Relaxed structures: Nb2N

Films of Nb2N with (11-20) faces were cut to different thicknesses. Each has the bulk's composition, and bare surfaces. The in-plane lattice was held at the bulk's, and all atoms relaxed.

Nb2N (P-31m), relaxed in LDA (Quantum ESPRESSO):
{"group": "P-31m", "cell": {"a": 5.233, "c": 4.92}, "sites": [["N", "1a", 0, 0, 0], ["N", "2d", "1/3", "2/3", 0.5], ["Nb", "6k", 0, 0.3337, 0.7511]]}

The (11-20) surface of Nb2N (P-31m), 5.2 Å film, relaxed in LDA (Quantum ESPRESSO):
18
Lattice="4.9196 0 0 0 9.0642 0 0 0 17.3634" pbc="T T F"
Nb 3.706 3.02 6.738
Nb 3.706 6.044 6.738
Nb 3.78 0 6.808
N 2.488 1.496 7.338
N 0.05 4.532 7.324
N 2.488 7.568 7.338
Nb 1.209 2.99 8.117
Nb 1.209 6.074 8.117
Nb 1.299 0 8.207
Nb 3.711 1.542 9.246
Nb 3.62 4.532 9.156
Nb 3.711 7.522 9.246
N 4.87 0 10.039
N 2.432 3.036 10.025
N 2.432 6.028 10.025
Nb 1.214 1.512 10.625
Nb 1.14 4.532 10.555
Nb 1.214 7.553 10.625

The (11-20) surface of Nb2N (P-31m), 7.8 Å film, relaxed in LDA (Quantum ESPRESSO):
27
Lattice="4.9196 0 0 0 9.0642 0 0 0 19.9797" pbc="T T F"
Nb 3.736 0 6.736
Nb 3.712 3.041 6.733
Nb 3.712 6.023 6.733
N 2.462 1.501 7.311
N 0.088 4.532 7.341
N 2.462 7.563 7.311
Nb 1.239 0 8.153
Nb 1.258 3.008 8.178
Nb 1.258 6.057 8.178
Nb 3.681 4.532 9.141
Nb 3.71 1.508 9.17
Nb 3.71 7.556 9.17
N 0 0 9.99
N 2.46 3.023 9.99
N 2.46 6.041 9.99
Nb 1.21 1.508 10.81
Nb 1.238 4.532 10.838
Nb 1.21 7.556 10.81
Nb 3.681 0 11.826
Nb 3.661 3.008 11.802
Nb 3.661 6.057 11.802
N 4.831 4.532 12.639
N 2.458 1.501 12.669
N 2.458 7.563 12.669
Nb 1.184 0 13.243
Nb 1.208 3.041 13.246
Nb 1.208 6.023 13.246

The (11-20) surface of Nb2N (P-31m), 10.5 Å film, relaxed in LDA (Quantum ESPRESSO):
36
Lattice="4.9196 0 0 0 9.0642 0 0 0 22.5959" pbc="T T F"
Nb 3.709 0 6.726
Nb 3.721 3.031 6.746
Nb 3.721 6.033 6.746
N 2.44 1.51 7.302
N 0.1 4.532 7.347
N 2.44 7.554 7.302
Nb 1.241 0 8.157
Nb 1.262 3.007 8.202
Nb 1.262 6.057 8.202
Nb 3.707 1.506 9.145
Nb 3.68 4.532 9.131
Nb 3.707 7.558 9.145
N 0.024 0 9.971
N 2.454 3.023 9.996
N 2.454 6.041 9.996
Nb 1.226 1.503 10.84
Nb 1.226 7.561 10.84
Nb 1.218 4.532 10.855
Nb 3.702 0 11.741
Nb 3.694 3.029 11.756
Nb 3.694 6.035 11.756
N 2.466 1.509 12.6
N 4.896 4.532 12.625
N 2.466 7.555 12.6
Nb 1.239 0 13.465
Nb 1.212 3.026 13.451
Nb 1.212 6.038 13.451
Nb 3.657 1.525 14.394
Nb 3.678 4.532 14.439
Nb 3.657 7.539 14.394
N 4.819 0 15.249
N 2.479 3.022 15.294
N 2.479 6.042 15.294
Nb 1.199 1.501 15.85
Nb 1.21 4.532 15.87
Nb 1.199 7.563 15.85
